Relaxed structures: Ga6N5P

Biaxial strain was applied to Ga6N5P in the (001) plane. Positive strain is tensile. Indices refer to the conventional cell of the ordered crystal (Cm). The atoms and the rest of the lattice relaxed, so that the only stress is the imposed one.

Ga6N5P (Cm), relaxed in PBE (VASP):
{"group": "Cm", "cell": {"a": 12.336, "b": 3.331, "c": 7.94, "beta": 105.68}, "sites": [["Ga", "2a", 0.0522, 0, 0.6091], ["Ga", "2a", 0.1015, 0, 0.2017], ["Ga", "2a", 0.2208, 0.5, 0.9491], ["Ga", "2a", 0.277, 0.5, 0.5953], ["Ga", "2a", 0.4039, 0, 0.2622], ["Ga", "2a", 0.4451, 0, 0.8841], ["N", "2a", 0.092, 0.5, 0.0598], ["N", "2a", 0.145, 0.5, 0.6918], ["N", "2a", 0.3196, 0, 0.0061], ["N", "2a", 0.4334, 0.5, 0.7453], ["N", "2a", 0.4914, 0.5, 0.3402], ["P", "2a", 0.2681, 0, 0.4052]]}

Ga6N5P (Cm), +1% biaxial strain in the (001) plane, relaxed in PBE (VASP):
{"group": "Cm", "cell": {"a": 12.459, "b": 3.364, "c": 7.89, "beta": 105.82}, "sites": [["Ga", "2a", 0.0527, 0, 0.6098], ["Ga", "2a", 0.1011, 0, 0.2019], ["Ga", "2a", 0.2209, 0.5, 0.9497], ["Ga", "2a", 0.2772, 0.5, 0.5954], ["Ga", "2a", 0.404, 0, 0.2626], ["Ga", "2a", 0.4451, 0, 0.8839], ["N", "2a", 0.092, 0.5, 0.0602], ["N", "2a", 0.145, 0.5, 0.6909], ["N", "2a", 0.3192, 0, 0.0052], ["N", "2a", 0.4337, 0.5, 0.7457], ["N", "2a", 0.4909, 0.5, 0.3396], ["P", "2a", 0.2681, 0, 0.4051]]}

Ga6N5P (Cm), +2% biaxial strain in the (001) plane, relaxed in PBE (VASP):
{"group": "Cm", "cell": {"a": 12.583, "b": 3.397, "c": 7.84, "beta": 105.97}, "sites": [["Ga", "2a", 0.0531, 0, 0.6105], ["Ga", "2a", 0.1008, 0, 0.2021], ["Ga", "2a", 0.2208, 0.5, 0.9502], ["Ga", "2a", 0.2775, 0.5, 0.5955], ["Ga", "2a", 0.4041, 0, 0.2629], ["Ga", "2a", 0.4452, 0, 0.8838], ["N", "2a", 0.0921, 0.5, 0.0607], ["N", "2a", 0.145, 0.5, 0.69], ["N", "2a", 0.3189, 0, 0.0042], ["N", "2a", 0.434, 0.5, 0.7461], ["N", "2a", 0.4904, 0.5, 0.3389], ["P", "2a", 0.2681, 0, 0.4052]]}

Ga6N5P (Cm), +3% biaxial strain in the (001) plane, relaxed in PBE (VASP):
{"group": "Cm", "cell": {"a": 12.706, "b": 3.43, "c": 7.792, "beta": 106.13}, "sites": [["Ga", "2a", 0.0535, 0, 0.611], ["Ga", "2a", 0.1004, 0, 0.2023], ["Ga", "2a", 0.2208, 0.5, 0.9506], ["Ga", "2a", 0.2777, 0.5, 0.5957], ["Ga", "2a", 0.4041, 0, 0.2632], ["Ga", "2a", 0.4454, 0, 0.8837], ["N", "2a", 0.0921, 0.5, 0.0613], ["N", "2a", 0.1451, 0.5, 0.689], ["N", "2a", 0.3186, 0, 0.0033], ["N", "2a", 0.4342, 0.5, 0.7465], ["N", "2a", 0.4899, 0.5, 0.3381], ["P", "2a", 0.2682, 0, 0.4053]]}

Ga6N5P (Cm), +3% biaxial strain in the (001) plane, other dimensions held, relaxed in PBE (VASP):
{"group": "Cm", "cell": {"a": 12.706, "b": 3.43, "c": 7.958, "beta": 106.13}, "sites": [["Ga", "2a", 0.0533, 0, 0.6105], ["Ga", "2a", 0.1005, 0, 0.2023], ["Ga", "2a", 0.2206, 0.5, 0.9494], ["Ga", "2a", 0.2778, 0.5, 0.5947], ["Ga", "2a", 0.4035, 0, 0.2628], ["Ga", "2a", 0.4454, 0, 0.8843], ["N", "2a", 0.092, 0.5, 0.0607], ["N", "2a", 0.1458, 0.5, 0.6901], ["N", "2a", 0.3192, 0, 0.005], ["N", "2a", 0.4338, 0.5, 0.7462], ["N", "2a", 0.4902, 0.5, 0.3385], ["P", "2a", 0.2679, 0, 0.4054]]}
